Relaxed structures: NbMoSe4

In NbMoSe4, one Nb atom in 4 was replaced by Sb or Ta. All runs used one cell of 24 atoms, in which the atoms and the lattice relaxed.

Sb substituting for Nb in NbMoSe4 (P-6m2), 1 in 4, relaxed in rev-vdW-DF2 (VASP):
{"group": "P-6m2", "cell": {"a": 6.847, "c": 12.929}, "sites": [["Mo", "1c", "1/3", "2/3", 0], ["Mo", "3j", 0.3334, 0.1667, 0], ["Nb", "3k", 0.5052, 0.0103, 0.5], ["Sb", "1b", 0, 0, 0.5], ["Se", "2g", 0, 0, 0.1266], ["Se", "2h", "1/3", "2/3", 0.3721], ["Se", "6n", 0.0004, 0.5002, 0.1265], ["Se", "6n", 0.3559, 0.1779, 0.3624]]}

Ta substituting for Nb in NbMoSe4 (P-6m2), 1 in 4, relaxed in rev-vdW-DF2 (VASP) (doubtful):
{"group": "P-6m2", "cell": {"a": 6.754, "c": 12.898}, "sites": [["Mo", "1c", "1/3", "2/3", 0], ["Mo", "3j", 0.3333, 0.1666, 0], ["Nb", "3k", 0.0055, 0.5027, 0.5], ["Se", "2g", 0, 0, 0.128], ["Se", "2h", "1/3", "2/3", 0.3654], ["Se", "6n", 0.3333, 0.1666, 0.3683], ["Se", "6n", 0.5, 0.0001, 0.1279], ["Ta", "1b", 0, 0, 0.5]]}
